Relaxed structures: BaSr3O3

The Sr and Ba atoms of BaSr3O3 were arranged in different patterns on the sites that they share. All patterns used one cell of 14 atoms with 8 of these sites, and the atoms and the lattice relaxed.

BaSr3O3 (R3m), relaxed in HSE06 (VASP):
{"group": "R3m", "cell": {"a": 8.222, "c": 9.935}, "sites": [["Ba", "3a", 0, 0, 0.737], ["O", "9b", 0.0103, 0.5052, 0.9997], ["Sr", "9b", 0.1766, 0.3531, 0.088]]}

BaSr3O3 (Imm2), relaxed in PBEsol (VASP):
{"group": "Imm2", "cell": {"a": 8.079, "b": 8.159, "c": 11.462}, "sites": [["Ba", "4c", 0.2386, 0, 0.1214], ["O", "2a", 0, 0, 0.4907], ["O", "2a", 0, 0, 0.9814], ["O", "8e", 0.2483, 0.2417, 0.7428], ["Sr", "4c", 0.2358, 0, 0.6225], ["Sr", "4d", 0, 0.2332, 0.3567], ["Sr", "4d", 0, 0.2351, 0.858]]}

BaSr3O3 (Imm2), relaxed in r2SCAN (VASP):
{"group": "Imm2", "cell": {"a": 8.152, "b": 8.249, "c": 11.57}, "sites": [["Ba", "4c", 0.238, 0.5, 0.8781], ["O", "2b", 0, 0.5, 0.0194], ["O", "2b", 0, 0.5, 0.5098], ["O", "8e", 0.2486, 0.2594, 0.2571], ["Sr", "4c", 0.236, 0.5, 0.3777], ["Sr", "4d", 0, 0.2655, 0.1422], ["Sr", "4d", 0, 0.2655, 0.6428]]}

BaSr3O3 (Ima2), relaxed in PBEsol (VASP):
{"group": "Ima2", "cell": {"a": 8.143, "b": 8.093, "c": 11.469}, "sites": [["Ba", "4b", 0.25, 0.513, 0.1231], ["O", "4a", 0, 0, 0.0048], ["O", "4a", 0, 0, 0.498], ["O", "4b", 0.25, 0.7422, 0.759], ["Sr", "4b", 0.25, 0.5145, 0.6218], ["Sr", "8c", 0.0156, 0.7499, 0.3869]]}

BaSr3O3 (Ima2), relaxed in r2SCAN (VASP):
{"group": "Ima2", "cell": {"a": 8.225, "b": 8.165, "c": 11.588}, "sites": [["Ba", "4b", 0.25, 0.5148, 0.6222], ["O", "4a", 0, 0, 0.5055], ["O", "4a", 0, 0, 0.9969], ["O", "4b", 0.25, 0.741, 0.2598], ["Sr", "4b", 0.25, 0.5133, 0.1226], ["Sr", "8c", 0.0151, 0.7496, 0.8867]]}
